Relaxed structures from a DFT study of interstitial P in SiC (F-43m)

They can include metastable forms, forms that only their symmetry keeps from distorting, and reference structures, such as a clean host or a free molecule. Many lattices were held, and may come from another functional.

A supercell with the defect (32 C, 1 P and 32 Si atoms, charge +5), relaxed in r2SCAN:
65
Lattice="0 8.7081 0 -8.7081 0 0 0 0 8.7081" pbc="T T T"
Si -0.029 0.023 0.009
Si -6.552 2.209 0.009
Si -2.177 2.191 0.01
Si -4.341 4.355 0.01
Si -0.011 4.356 0.01
Si -6.509 6.503 0.009
Si -2.176 6.521 0.01
Si -4.323 8.689 0.009
C -7.641 1.112 1.07
C -3.276 1.085 1.091
C -5.447 3.256 1.091
C -1.088 3.267 1.097
C -3.265 5.444 1.097
C -7.614 5.455 1.091
C -5.42 7.599 1.07
C -1.077 7.626 1.091
Si -6.53 0.002 1.966
Si -4.32 2.212 2.146
Si -0.033 6.499 2.146
Si -2.176 0.001 2.159
Si -0.012 2.191 2.178
Si -6.53 4.356 2.159
Si -2.176 4.356 2.173
Si -4.34 6.52 2.178
C -5.472 1.06 3.298
C -1.107 1.107 3.265
C -7.636 3.286 3.265
C -3.271 3.261 3.274
C -5.425 5.425 3.265
C -1.082 5.45 3.274
C -3.246 7.605 3.265
C -7.589 7.651 3.298
Si -6.53 0.001 4.321
Si -4.146 0.026 4.364
Si -2.175 2.208 4.361
Si -6.506 2.386 4.364
Si -4.324 4.357 4.361
Si -0.029 4.354 4.361
Si -6.555 6.325 4.364
Si -2.178 6.503 4.361
Si -0.207 8.686 4.364
C -1.084 3.263 5.445
C -3.269 5.448 5.445
C -7.549 1.02 5.471
C -3.234 1.114 5.474
C -5.418 3.298 5.474
C -7.643 5.413 5.474
C -1.119 7.597 5.474
C -5.512 7.691 5.471
Si -4.338 2.194 6.539
Si -0.015 6.517 6.539
Si -2.176 0.001 6.567
Si -0.043 2.222 6.578
Si -6.53 4.356 6.567
Si -2.176 4.356 6.551
Si -4.31 6.489 6.578
P -6.53 0.001 6.713
C -5.466 1.066 7.621
C -1.085 1.089 7.62
C -7.618 3.264 7.62
C -3.27 3.262 7.632
C -5.443 5.447 7.62
C -1.082 5.449 7.632
C -7.595 7.645 7.621
C -3.268 7.622 7.62

A supercell with the defect (108 C, 1 P and 108 Si atoms, charge +5), relaxed in r2SCAN:
217
Lattice="0 13.0622 0 -13.0622 0 0 0 0 13.0622" pbc="T T T"
Si -4.354 0 0.012
Si -0.025 0.027 0.039
Si -10.912 2.201 0.038
Si -6.523 2.18 0.008
Si -2.191 2.191 0.013
Si -8.705 4.362 0.008
Si -4.355 4.359 0.007
Si -0.013 4.368 0.013
Si -10.885 6.531 0.012
Si -6.526 6.53 0.007
Si -2.182 6.532 0.007
Si -8.694 8.694 0.013
Si -4.353 8.703 0.007
Si -0.003 8.699 0.009
Si -10.859 10.861 0.039
Si -6.518 10.872 0.013
Si -2.186 10.882 0.009
Si -8.684 13.035 0.038
C -11.977 1.091 1.098
C -7.623 1.089 1.084
C -3.265 1.088 1.089
C -9.796 3.262 1.084
C -5.444 3.265 1.09
C -1.09 3.266 1.089
C -11.974 5.442 1.089
C -7.62 5.442 1.09
C -3.266 5.443 1.091
C -9.797 7.62 1.089
C -5.442 7.619 1.091
C -1.089 7.62 1.091
C -11.975 9.8 1.085
C -7.619 9.796 1.089
C -3.265 9.796 1.091
C -9.794 11.971 1.098
C -5.444 11.974 1.089
C -1.086 11.972 1.085
Si -10.885 0 2.184
Si -2.185 0.003 2.176
Si -8.703 2.182 2.175
Si -4.354 2.183 2.179
Si -0.011 2.189 2.185
Si -10.887 4.362 2.176
Si -6.526 4.359 2.177
Si -2.183 4.36 2.18
Si -8.702 6.531 2.179
Si -4.354 6.531 2.179
Si -0.005 6.531 2.179
Si -10.882 8.7 2.176
Si -6.525 8.702 2.18
Si -2.181 8.704 2.178
Si -8.697 10.874 2.185
Si -4.354 10.88 2.179
Si -0.005 10.88 2.177
Si -6.523 13.06 2.176
C -9.795 1.09 3.262
C -5.445 1.088 3.264
C -1.096 1.092 3.261
C -11.977 3.274 3.261
C -7.621 3.264 3.264
C -3.266 3.267 3.267
C -9.797 5.44 3.264
C -5.443 5.442 3.266
C -1.09 5.443 3.267
C -11.973 7.622 3.265
C -7.619 7.619 3.267
C -3.266 7.62 3.267
C -9.794 9.789 3.261
C -5.442 9.795 3.267
C -1.087 9.798 3.265
C -11.975 11.972 3.263
C -7.612 11.971 3.261
C -3.263 11.974 3.265
Si -8.684 0.005 4.319
Si -4.354 0.001 4.346
Si -10.88 2.201 4.319
Si -6.521 2.188 4.344
Si -2.185 2.183 4.35
Si -8.698 4.364 4.344
Si -0.005 4.362 4.35
Si -10.885 6.531 4.346
Si -8.703 8.701 4.35
Si -0.01 8.699 4.345
Si -10.89 10.862 4.32
Si -6.523 10.88 4.35
Si -2.186 10.876 4.345
Si -0.024 13.058 4.32
Si -4.353 4.359 4.351
Si -6.526 6.532 4.351
Si -2.182 6.531 4.351
Si -4.354 8.703 4.351
C -11.995 1.111 5.408
C -7.624 1.081 5.447
C -3.268 1.091 5.44
C -9.804 3.261 5.447
C -5.443 3.265 5.442
C -1.09 3.267 5.444
C -11.976 5.446 5.44
C -7.62 5.442 5.442
C -3.266 5.443 5.443
C -9.794 7.617 5.44
C -5.442 7.619 5.443
C -1.088 7.62 5.443
C -11.966 9.802 5.448
C -7.619 9.796 5.444
C -3.265 9.797 5.443
C -9.774 11.952 5.408
C -5.439 11.971 5.44
C -1.084 11.982 5.448
Si -10.884 0.001 6.296
Si -6.499 0.008 6.513
Si -8.659 2.226 6.48
Si -4.352 2.185 6.525
Si -0.015 2.192 6.517
Si -10.877 4.386 6.513
Si -6.52 4.365 6.52
Si -2.184 4.362 6.528
Si -8.7 6.533 6.525
Si -4.354 6.531 6.526
Si -0.007 6.53 6.525
Si -10.892 8.677 6.514
Si -6.524 8.701 6.528
Si -2.187 8.698 6.521
Si -0.048 10.838 6.481
Si -8.693 10.87 6.517
Si -4.355 10.878 6.525
Si -2.208 13.055 6.514
C -9.826 1.059 7.648
C -5.439 1.09 7.621
C -1.108 1.105 7.614
C -11.991 3.285 7.613
C -7.624 3.261 7.628
C -3.269 3.271 7.619
C -9.795 5.446 7.621
C -5.443 5.442 7.621
C -1.094 5.446 7.619
C -11.975 7.616 7.621
C -7.614 7.616 7.619
C -3.265 7.62 7.622
C -9.78 9.777 7.614
C -5.439 9.791 7.619
C -1.084 9.802 7.629
C -11.944 12.004 7.648
C -7.6 11.957 7.613
C -3.269 11.972 7.621
Si -10.885 0 8.666
Si -8.489 0.027 8.71
Si -4.354 0 8.71
Si -6.491 2.205 8.702
Si -2.211 2.197 8.716
Si -10.858 2.396 8.71
Si -8.681 4.394 8.702
Si -4.353 4.365 8.709
Si -0.02 4.388 8.716
Si -10.885 6.531 8.71
Si -6.521 6.532 8.709
Si -2.187 6.53 8.709
Si -8.688 8.675 8.716
Si -4.355 8.698 8.709
Si -0.027 8.669 8.703
Si -10.912 10.666 8.712
Si -6.497 10.865 8.716
Si -2.217 10.858 8.703
Si -0.22 13.036 8.712
C -11.901 1.016 9.818
C -7.583 1.115 9.823
C -3.269 1.089 9.801
C -9.77 3.303 9.823
C -5.436 3.274 9.802
C -1.082 3.259 9.789
C -11.975 5.446 9.8
C -7.612 5.449 9.802
C -3.265 5.442 9.799
C -9.796 7.616 9.801
C -5.444 7.62 9.799
C -1.097 7.613 9.803
C -12.001 9.759 9.824
C -7.626 9.803 9.789
C -3.272 9.788 9.803
C -1.126 11.947 9.824
C -9.87 12.047 9.818
C -5.439 11.973 9.8
Si -2.217 0.005 10.91
Si -8.687 2.198 10.891
Si -4.355 2.185 10.894
Si -0.055 2.232 10.937
Si -10.89 4.393 10.909
Si -6.525 4.36 10.89
Si -2.188 4.365 10.897
Si -8.7 6.53 10.894
Si -4.354 6.531 10.892
Si -0.008 6.531 10.894
Si -10.881 8.668 10.91
Si -6.52 8.697 10.897
Si -2.183 8.702 10.891
Si -8.653 10.83 10.937
Si -4.354 10.877 10.894
Si -0.022 10.864 10.892
Si -6.492 13.058 10.909
P -10.886 -0.001 11.071
C -9.822 1.063 11.973
C -5.437 1.091 11.983
C -1.085 1.082 11.968
C -11.968 3.261 11.967
C -7.626 3.259 11.981
C -3.265 3.266 11.976
C -9.794 5.448 11.983
C -5.444 5.441 11.978
C -1.09 5.442 11.976
C -11.977 7.613 11.983
C -7.619 7.62 11.976
C -3.265 7.621 11.978
C -9.803 9.8 11.968
C -5.443 9.795 11.976
C -1.083 9.802 11.982
C -11.95 11.998 11.973
C -7.624 11.979 11.967
C -3.272 11.97 11.983

A supercell with the defect (32 C, 1 P and 32 Si atoms, charge +5), relaxed in HSE06 with r2SCAN's correction to the forces for the k-mesh:
65
Lattice="0 8.6873 0 -8.6873 0 0 0 0 8.6873" pbc="T T T"
Si -0.029 0.021 0.004
Si -6.535 2.203 0.004
Si -2.171 2.185 0.006
Si -4.331 4.345 0.006
Si -0.011 4.345 0.006
Si -6.494 6.487 0.004
Si -2.171 6.504 0.006
Si -4.313 8.668 0.004
C -7.625 1.108 1.065
C -3.27 1.08 1.087
C -5.436 3.246 1.087
C -1.087 3.257 1.093
C -7.597 5.44 1.087
C -3.259 5.429 1.093
C -5.408 7.578 1.065
C -1.076 7.606 1.087
Si -6.515 0.001 1.955
Si -2.171 0.001 2.149
Si -4.31 2.205 2.138
Si -6.515 4.345 2.149
Si -0.031 6.484 2.137
Si -0.012 2.186 2.169
Si -2.171 4.345 2.164
Si -4.33 6.503 2.169
C -5.461 1.054 3.289
C -1.106 1.102 3.255
C -7.619 3.275 3.255
C -3.265 3.251 3.264
C -5.414 5.41 3.255
C -1.081 5.435 3.264
C -7.572 7.631 3.288
C -3.24 7.583 3.255
Si -6.515 0 4.304
Si -2.17 2.203 4.347
Si -4.313 4.346 4.347
Si -0.029 4.343 4.347
Si -2.172 6.487 4.347
Si -4.135 0.025 4.35
Si -6.49 2.38 4.35
Si -6.539 6.309 4.35
Si -0.207 8.664 4.35
C -1.083 3.253 5.43
C -3.263 5.433 5.43
C -7.53 1.012 5.458
C -3.227 1.11 5.461
C -5.405 3.288 5.461
C -7.627 5.397 5.46
C -1.118 7.575 5.46
C -5.503 7.673 5.458
Si -2.171 0.001 6.548
Si -4.328 2.188 6.522
Si -6.515 4.345 6.548
Si -2.171 4.345 6.532
Si -0.014 6.502 6.521
Si -0.041 2.215 6.557
Si -4.3 6.474 6.557
P -6.515 0 6.692
C -5.455 1.06 7.601
C -1.084 1.084 7.599
C -7.601 3.254 7.599
C -3.264 3.252 7.613
C -5.431 5.432 7.599
C -1.081 5.434 7.613
C -7.577 7.626 7.6
C -3.262 7.601 7.599

A supercell with the defect (32 C, 1 P and 32 Si atoms, charge +5), relaxed in PBEsol with r2SCAN's correction to the forces for the k-mesh:
65
Lattice="0 8.7165 0 -8.7165 0 0 0 0 8.7165" pbc="T T T"
Si -0.03 0.021 0.005
Si -6.557 2.211 0.004
Si -2.178 2.192 0.006
Si -4.345 4.36 0.006
Si -0.011 4.359 0.006
Si -6.516 6.508 0.005
Si -2.179 6.526 0.006
Si -4.327 8.697 0.004
C -7.652 1.113 1.067
C -3.28 1.084 1.09
C -5.453 3.258 1.09
C -1.09 3.268 1.096
C -3.27 5.447 1.096
C -7.623 5.457 1.09
C -5.424 7.602 1.067
C -1.08 7.631 1.09
Si -6.536 0.001 1.96
Si -4.325 2.212 2.145
Si -0.031 6.507 2.146
Si -2.178 0.001 2.156
Si -0.012 2.194 2.176
Si -6.536 4.359 2.156
Si -2.178 4.359 2.171
Si -4.344 6.525 2.176
C -5.476 1.061 3.297
C -1.111 1.107 3.264
C -7.646 3.288 3.264
C -3.275 3.262 3.275
C -5.43 5.427 3.264
C -1.085 5.452 3.275
C -3.249 7.608 3.264
C -7.6 7.654 3.296
Si -6.537 0.001 4.32
Si -4.147 0.025 4.365
Si -2.177 2.21 4.361
Si -6.512 2.39 4.365
Si -4.327 4.361 4.361
Si -0.029 4.358 4.361
Si -6.561 6.328 4.365
Si -2.18 6.508 4.361
Si -0.209 8.693 4.365
C -1.087 3.264 5.448
C -3.273 5.451 5.448
C -7.559 1.019 5.477
C -3.236 1.115 5.48
C -5.422 3.301 5.48
C -7.655 5.413 5.481
C -1.124 7.599 5.481
C -5.518 7.695 5.478
Si -4.342 2.195 6.544
Si -0.014 6.523 6.545
Si -2.178 0.001 6.57
Si -0.04 2.221 6.577
Si -6.536 4.359 6.57
Si -2.178 4.359 6.554
Si -4.316 6.497 6.577
P -6.538 0 6.719
C -5.472 1.065 7.628
C -1.088 1.088 7.625
C -7.627 3.265 7.625
C -3.274 3.263 7.639
C -5.45 5.449 7.625
C -1.086 5.451 7.639
C -7.605 7.649 7.629
C -3.272 7.627 7.625
